Relaxed structures: KAlSb4

The amount of Te in KAlSb4 was varied, by putting it in place of one Sb atom (site 3 of 4) in cells of 48 and 24 atoms. In each cell the atoms and the lattice relaxed.

KAlSb4 (Pnma), relaxed in PBEsol (VASP):
{"group": "Pnma", "cell": {"a": 10.242, "b": 4.241, "c": 17.866}, "sites": [["Al", "4c", 0.1821, 0.25, 0.8683], ["K", "4c", 0.176, 0.75, 0.5652], ["Sb", "4c", 0.0394, 0.75, 0.0495], ["Sb", "4c", 0.0685, 0.25, 0.2519], ["Sb", "4c", 0.1175, 0.25, 0.7233], ["Sb", "4c", 0.169, 0.25, 0.4009]]}

Te substituting for Sb (site 3 of 4) in KAlSb4 (Pnma), 3.12% Te, relaxed in PBEsol (VASP):
48
Lattice="0 -8.6614 0 10.0722 0 0.062 0.1072 4.3307 17.8178" pbc="T T T"
Te 0.177 -5.413 0.405
K 3.3 -7.492 1.159
K 3.3 -3.335 1.159
Sb 0.678 -1.083 1.284
Sb 6.832 -7.596 1.751
Sb 6.832 -3.231 1.751
Al 8.287 -5.413 2.293
Al 8.292 -1.083 2.437
Sb 3.94 -5.413 4.042
Sb 3.961 -1.083 4.021
Sb 5.831 -7.571 4.426
Sb 5.831 -3.255 4.426
Sb 0.655 -3.19 4.509
Sb 0.655 1.025 4.509
Sb 8.904 -5.413 4.89
Sb 8.789 -1.083 5.067
Al 3.208 -5.413 6.605
Al 3.239 -1.083 6.6
Sb 1.727 -3.239 7.148
Sb 1.727 1.074 7.148
K 8.281 -3.281 7.782
K 8.281 1.115 7.782
Sb 5.403 -5.413 8.174
Sb 5.429 -1.083 8.18
Sb 4.614 -3.246 9.918
Sb 4.614 1.081 9.918
K 1.787 -5.413 10.094
K 1.798 -1.083 10.11
Sb 8.406 -1.083 10.636
Sb 8.385 -5.413 10.668
Al 6.942 -3.238 11.278
Al 6.942 1.072 11.278
Sb 1.105 -3.268 12.92
Sb 1.105 1.103 12.92
Sb 9.312 -1.083 13.336
Sb 4.66 -5.413 13.37
Sb 9.285 -5.413 13.376
Sb 4.586 -1.083 13.425
Sb 6.483 -3.225 13.917
Sb 6.483 1.06 13.917
Al 1.92 -3.3 15.456
Al 1.92 1.135 15.456
Sb 3.361 -1.083 16.016
Sb 3.473 3.248 15.956
K 7.076 -1.083 16.675
K 6.793 3.248 16.698
Sb 9.849 -3.743 17.114
Sb 9.849 1.578 17.114

Te substituting for Sb (site 3 of 4) in KAlSb4 (Pnma), 6.25% Te, relaxed in PBEsol (VASP):
24
Lattice="0 -4.3488 0 -10.1473 0 0.0005 0.0007 0 -17.6568" pbc="T T T"
Te -9.915 -1.087 -16.883
K -6.931 -3.262 -16.492
Sb -3.385 -3.262 -15.913
Al -1.962 -1.087 -15.259
Sb -6.341 -1.087 -13.757
Sb -4.495 -3.262 -13.256
Sb -9.314 -3.262 -13.244
Sb -1.017 -1.087 -12.782
Al -6.883 -1.087 -11.134
Sb -8.362 -3.262 -10.558
K -1.762 -3.262 -9.983
Sb -4.617 -1.087 -9.687
Sb -5.458 -3.262 -8.004
K -8.328 -1.087 -7.651
Sb -1.735 -1.087 -7.034
Al -3.228 -3.262 -6.502
Sb -9.013 -3.262 -4.876
Sb -5.715 -1.087 -4.387
Sb -0.708 -1.087 -4.361
Sb -3.865 -3.262 -3.908
Al -8.211 -3.262 -2.349
Sb -6.778 -1.087 -1.723
K -3.333 -1.087 -1.153
Sb -0.402 -3.262 -0.981
